Relaxed structures: Ba3Mg2Al7

One point defect at a time was put into Ba3Mg2Al7: Mg vacancy; H interstitial. The perfect cell has 36 atoms. Its lattice was held, and the atoms relaxed.

Ba3Mg2Al7 (C2/m), relaxed in r2SCAN:
{"group": "C2/m", "cell": {"a": 10.42, "b": 6.016, "c": 10.105, "beta": 110.1}, "sites": [["Al", "2d", 0, 0.5, 0.5], ["Al", "4i", 0.0842, 0.5, 0.248], ["Al", "8j", 0.1679, 0.2475, 0.752], ["Ba", "2a", 0, 0, 0], ["Ba", "4i", 0.1431, 0, 0.4284], ["Mg", "4i", 0.166, 0.5, 0.997]]}

Ba3Mg2Al7 (C2/m), relaxed in PBEsol:
{"group": "C2/m", "cell": {"a": 10.29, "b": 5.941, "c": 10.028, "beta": 110.0}, "sites": [["Al", "2d", 0, 0.5, 0.5], ["Al", "4i", 0.0853, 0.5, 0.2497], ["Al", "8j", 0.1673, 0.2469, 0.7502], ["Ba", "2a", 0, 0, 0], ["Ba", "4i", 0.1435, 0, 0.4292], ["Mg", "4i", 0.1659, 0.5, 0.9969]]}

Ba3Mg2Al7 (C2/m), relaxed in r2SCAN+rVV10:
{"group": "C2/m", "cell": {"a": 10.382, "b": 5.994, "c": 10.078, "beta": 110.08}, "sites": [["Al", "2d", 0, 0.5, 0.5], ["Al", "4i", 0.0842, 0.5, 0.2481], ["Al", "8j", 0.1681, 0.2473, 0.7521], ["Ba", "2a", 0, 0, 0], ["Ba", "4i", 0.1429, 0, 0.4288], ["Mg", "4i", 0.166, 0.5, 0.9971]]}

A neutral Mg vacancy in Ba3Mg2Al7 (C2/m), 36-atom cell, relaxed in r2SCAN:
35
Lattice="-3.0081 1.7367 9.4891 9.0242 -5.2101 0 9.0242 5.2101 0" pbc="T T T"
Mg 9.023 -1.734 0.03
Ba 12.166 -0.077 0.001
Mg 12.029 3.473 0.03
Al 15.04 -0.041 2.288
Al 4.547 2.626 2.288
Al 7.465 2.637 2.285
Al 4.541 -2.616 2.355
Al 7.499 -2.614 2.356
Al 10.552 -2.624 2.355
Al 3.006 0.023 2.356
Al 9.023 0.027 2.352
Al 10.505 2.592 2.352
Ba 6.016 0.013 4.055
Ba 12.04 -0.005 4.06
Ba 9.013 5.204 4.055
Al 9.032 -1.729 4.775
Al 6.009 3.477 4.807
Al 12.03 3.463 4.775
Ba 3.006 1.741 5.434
Ba 9.035 1.73 5.429
Ba 15.036 1.736 5.434
Al 1.485 -0.852 7.129
Al 7.496 -0.86 7.129
Al 4.536 -0.849 7.137
Al -0.005 1.706 7.137
Al 6.031 1.705 7.134
Al 7.555 4.345 7.134
Al 10.552 -0.853 7.167
Al 12.031 1.709 7.167
Al 4.478 4.362 7.18
Mg 8.933 -1.793 9.452
Mg 3.012 -1.63 9.452
Ba 14.911 1.665 9.486
Ba 3.006 1.885 9.486
Mg 6.11 3.419 9.454

A neutral Mg vacancy in Ba3Mg2Al7 (C2/m), 36-atom cell, relaxed in PBEsol:
35
Lattice="-2.9704 1.715 9.4232 8.9113 -5.1449 0 8.9113 5.1449 0" pbc="T T T"
Mg 8.91 -1.711 0.03
Ba 12.018 -0.079 -0.001
Mg 11.878 3.43 0.03
Al 14.849 -0.032 2.276
Al 4.481 2.591 2.276
Al 7.384 2.597 2.275
Al 4.481 -2.586 2.36
Al 7.405 -2.583 2.361
Al 10.421 -2.588 2.36
Al 2.969 0.024 2.361
Al 8.909 0.027 2.358
Al 10.372 2.561 2.358
Ba 5.939 0.013 4.032
Ba 11.889 -0.004 4.037
Ba 8.899 5.14 4.032
Al 8.921 -1.708 4.736
Al 5.931 3.436 4.747
Al 11.88 3.418 4.736
Ba 2.969 1.72 5.39
Ba 8.924 1.708 5.388
Ba 14.848 1.714 5.39
Al 1.466 -0.843 7.062
Al 4.479 -0.842 7.067
Al 7.404 -0.848 7.062
Al 10.432 -0.838 7.119
Al -0.001 1.687 7.067
Al 5.95 1.688 7.065
Al 11.882 1.674 7.119
Al 4.416 4.31 7.126
Al 7.454 4.293 7.065
Mg 8.817 -1.774 9.39
Mg 2.975 -1.604 9.39
Ba 14.72 1.642 9.421
Ba 2.967 1.866 9.421
Mg 6.039 3.373 9.391

A neutral H interstitial in Ba3Mg2Al7 (C2/m), 36-atom cell, relaxed in r2SCAN:
37
Lattice="-3.0081 1.7367 9.4891 9.0242 -5.2101 0 9.0242 5.2101 0" pbc="T T T"
Mg 9.008 -1.742 0.033
Mg 5.998 3.423 0.039
Mg 11.977 3.487 0.033
Al 2.999 0.004 2.349
Al 15.029 -0.004 2.345
Al 13.521 2.608 2.344
Al 7.49 -2.618 2.357
Al 10.529 -2.619 2.353
Al 9.014 0.015 2.362
Al 4.477 2.58 2.358
Al 7.529 2.583 2.36
Al 10.496 2.584 2.359
Ba 6.006 -0.007 4.06
Ba 12.026 -0.016 4.06
Ba 9.001 5.209 4.06
Al 8.999 -1.733 4.723
Al 6.004 3.447 4.73
Al 12.028 3.469 4.716
Ba 2.974 1.704 5.424
Ba 14.991 1.722 5.418
Ba 9.042 1.748 5.466
Al 4.5 -0.879 7.129
Al 7.468 -0.872 7.132
Al 10.536 -0.892 7.136
Al 1.405 -0.782 7.137
Al 12.056 1.608 7.14
Al 5.988 1.693 7.134
Al -0.073 1.768 7.127
Al 4.508 4.262 7.129
Al 7.497 4.362 7.134
H 10.565 2.627 7.49
Mg 3.02 -1.73 9.472
Mg 9 -1.738 9.465
Ba 2.98 1.703 9.476
Ba 9.031 1.738 9.486
Ba 14.993 1.729 9.483
Mg 6.011 3.449 9.466

A neutral H interstitial in Ba3Mg2Al7 (C2/m), 36-atom cell, relaxed in PBEsol:
37
Lattice="-2.9704 1.715 9.4232 8.9113 -5.1449 0 8.9113 5.1449 0" pbc="T T T"
Mg 8.895 -1.721 0.033
Ba 11.885 0 0.01
Mg 5.921 3.387 0.036
Mg 11.832 3.436 0.033
Al 2.965 0.008 2.348
Al 14.844 0 2.347
Al 13.36 2.573 2.347
Al 7.393 -2.587 2.357
Al 10.401 -2.59 2.353
Al 8.901 0.017 2.363
Al 4.422 2.545 2.357
Al 7.437 2.552 2.359
Al 10.364 2.551 2.361
Ba 5.933 -0.007 4.04
Ba 11.877 -0.017 4.036
Ba 8.891 5.144 4.037
Al 8.889 -1.711 4.695
Al 5.929 3.407 4.699
Al 11.875 3.424 4.697
Ba 2.94 1.684 5.375
Ba 8.93 1.729 5.422
Ba 14.806 1.703 5.372
Al 4.438 -0.868 7.063
Al 7.372 -0.852 7.065
Al 10.407 -0.882 7.066
Al 1.409 -0.764 7.064
Al 11.921 1.603 7.065
Al -0.073 1.732 7.061
Al 5.918 1.667 7.067
Al 4.437 4.216 7.062
Al 7.403 4.312 7.065
H 10.385 2.568 7.442
Mg 2.976 -1.712 9.404
Mg 8.888 -1.717 9.395
Ba 2.943 1.683 9.412
Ba 14.808 1.708 9.417
Mg 5.935 3.408 9.398

A neutral H interstitial in Ba3Mg2Al7 (C2/m), 36-atom cell, relaxed in r2SCAN+rVV10:
37
Lattice="-2.997 1.7303 9.465 8.991 -5.191 0 8.991 5.191 0" pbc="T T T"
Mg 8.975 -1.735 0.034
Ba 11.995 0.001 -0.001
Mg 5.977 3.411 0.039
Mg 11.933 3.473 0.033
Al 10.492 -2.608 2.349
Al 2.988 0.005 2.342
Al 14.974 -0.002 2.338
Al 13.473 2.599 2.338
Al 7.46 -2.609 2.352
Al 8.979 0.016 2.357
Al 4.458 2.57 2.352
Al 7.502 2.573 2.356
Al 10.457 2.576 2.355
Ba 5.982 -0.008 4.052
Ba 11.983 -0.015 4.053
Ba 8.968 5.19 4.052
Al 8.967 -1.726 4.709
Al 5.983 3.435 4.719
Al 11.982 3.456 4.704
Ba 2.964 1.695 5.405
Ba 9.011 1.742 5.448
Ba 14.936 1.717 5.399
Al 4.483 -0.877 7.111
Al 7.439 -0.865 7.113
Al 10.5 -0.89 7.117
Al 1.404 -0.779 7.117
Al 12.016 1.607 7.12
Al 5.97 1.683 7.116
Al -0.073 1.757 7.108
Al 4.486 4.248 7.109
Al 7.47 4.348 7.115
H 10.518 2.613 7.476
Mg 3.007 -1.725 9.448
Mg 8.967 -1.732 9.44
Mg 5.988 3.436 9.442
Ba 2.968 1.697 9.452
Ba 14.939 1.723 9.46
